Relaxed structures: NbO2

One point defect at a time was put into NbO2: O vacancy (site 1 of 2); Nb vacancy; H interstitial. The perfect cell has 24 atoms. Its lattice was held, and the atoms relaxed.

A neutral O vacancy (site 1 of 2) in NbO2 (I41/a), 24-atom cell, relaxed in PBE (Quantum ESPRESSO):
23
Lattice="0 0 -6.0447 4.857 -4.857 -3.0223 -4.857 -4.857 -3.0223" pbc="T T T"
Nb 0.115 -7.317 -9.993
O -1.286 -5.955 -9.662
Nb 2.368 -4.917 -8.538
O -0.961 -8.267 -8.399
O 1.019 -6.295 -8.278
Nb -2.493 -4.9 -8.349
O 3.448 -5.801 -6.901
O 1.418 -3.819 -6.908
O -1.542 -5.903 -6.833
Nb -0.066 -7.243 -6.666
O -3.406 -3.94 -6.727
Nb 0.167 -2.427 -6.561
O 1.09 -6.164 -5.434
O -1.075 -8.353 -5.207
Nb 2.515 -4.739 -5.167
O -0.986 -3.461 -5.238
Nb -2.451 -4.953 -5.025
O 3.561 -5.956 -3.903
O -3.572 -3.808 -3.851
O 1.368 -3.722 -3.852
Nb -0.16 -2.346 -3.621
O -1.153 -3.517 -2.434
O 1.03 -1.454 -2.335

A neutral Nb vacancy in NbO2 (I41/a), 24-atom cell, relaxed in PBE (Quantum ESPRESSO):
23
Lattice="0 0 -6.0447 4.857 -4.857 -3.0223 -4.857 -4.857 -3.0223" pbc="T T T"
Nb 0.005 -7.288 -10.015
O -0.931 -8.256 -8.354
O 0.941 -6.321 -8.355
Nb -2.28 -4.713 -8.356
Nb 2.099 -4.748 -8.332
O -1.008 -3.467 -8.081
O 3.258 -5.685 -6.934
O -1.455 -5.906 -6.838
O -3.46 -3.877 -6.8
O 1.45 -3.859 -6.757
Nb 0.004 -7.288 -6.683
Nb 0.005 -2.431 -6.384
O -1.069 -8.349 -5.335
O 1.079 -6.229 -5.336
Nb -2.567 -5.005 -5.333
Nb 2.768 -4.972 -5.309
O -1.03 -3.492 -5.33
O 1.04 -1.371 -5.33
O 1.609 -4.034 -3.911
O -1.386 -5.843 -3.777
O -3.393 -3.813 -3.816
O 3.417 -5.861 -3.735
O 1.019 -1.395 -2.036

A neutral H interstitial in NbO2 (I41/a), 24-atom cell, relaxed in PBE (Quantum ESPRESSO):
25
Lattice="0 0 -6.0447 4.857 -4.857 -3.0223 -4.857 -4.857 -3.0223" pbc="T T T"
O -1.122 -8.325 -11.197
Nb 0.135 -7.338 -9.966
Nb 2.418 -4.961 -8.516
Nb -2.289 -4.686 -8.465
O -1.026 -8.183 -8.381
O 1.052 -6.335 -8.265
O 1.273 -4.035 -6.852
O 3.445 -5.787 -6.76
O -1.313 -5.739 -6.848
H 0.518 -4.673 -6.833
Nb -0.078 -7.268 -6.654
O -3.355 -3.854 -6.742
Nb 0.091 -2.287 -6.627
O 1.102 -6.209 -5.39
O -0.997 -3.442 -5.387
O 1.189 -1.312 -5.172
Nb -2.39 -4.908 -5.137
Nb 2.502 -4.745 -5.133
O 3.634 -5.811 -3.923
O -3.529 -3.812 -3.891
Nb -0.05 -2.298 -3.906
O -1.217 -5.829 -3.681
O 1.318 -3.819 -3.72
O 1.113 -1.479 -2.285
O -0.954 -3.286 -2.199
